Relaxed structures: Ag2GaAlO4

In Ag2GaAlO4, one Ga atom in 4 was replaced by Si, Ge or Sn. All runs used one cell of 32 atoms, in which the atoms and the lattice relaxed.

Si substituting for Ga in Ag2GaAlO4 (P-3m1), 1 in 4, relaxed in PBEsol (VASP):
{"group": "P-3m1", "cell": {"a": 5.813, "c": 12.426}, "sites": [["Ag", "2d", "1/3", "2/3", 0.7535], ["Ag", "6i", 0.1657, 0.3315, 0.2465], ["Al", "1a", 0, 0, 0], ["Al", "3e", 0, 0.5, 0], ["Ga", "3f", 0, 0.5, 0.5], ["O", "2d", "1/3", "2/3", 0.5802], ["O", "2d", "1/3", "2/3", 0.9233], ["O", "6i", 0.1528, 0.3057, 0.4204], ["O", "6i", 0.1668, 0.3336, 0.0765], ["Si", "1b", 0, 0, 0.5]]}

Ge substituting for Ga in Ag2GaAlO4 (P-3m1), 1 in 4, relaxed in PBEsol (VASP):
{"group": "P-3m1", "cell": {"a": 5.855, "c": 12.445}, "sites": [["Ag", "2d", "1/3", "2/3", 0.7537], ["Ag", "6i", 0.1666, 0.3332, 0.2449], ["Al", "1a", 0, 0, 0], ["Al", "3e", 0, 0.5, 0], ["Ga", "3f", 0, 0.5, 0.5], ["Ge", "1b", 0, 0, 0.5], ["O", "2d", "1/3", "2/3", 0.5812], ["O", "2d", "1/3", "2/3", 0.9235], ["O", "6i", 0.1612, 0.3223, 0.4173], ["O", "6i", 0.1668, 0.3335, 0.0758]]}

Sn substituting for Ga in Ag2GaAlO4 (P-3m1), 1 in 4, relaxed in PBEsol (VASP):
{"group": "P-3m1", "cell": {"a": 5.925, "c": 12.481}, "sites": [["Ag", "2d", "1/3", "2/3", 0.7541], ["Ag", "6i", 0.1674, 0.3349, 0.2427], ["Al", "1a", 0, 0, 0], ["Al", "3e", 0, 0.5, 0], ["Ga", "3f", 0, 0.5, 0.5], ["O", "2d", "1/3", "2/3", 0.5822], ["O", "2d", "1/3", "2/3", 0.924], ["O", "6i", 0.1668, 0.3336, 0.0746], ["O", "6i", 0.1718, 0.3436, 0.4138], ["Sn", "1b", 0, 0, 0.5]]}
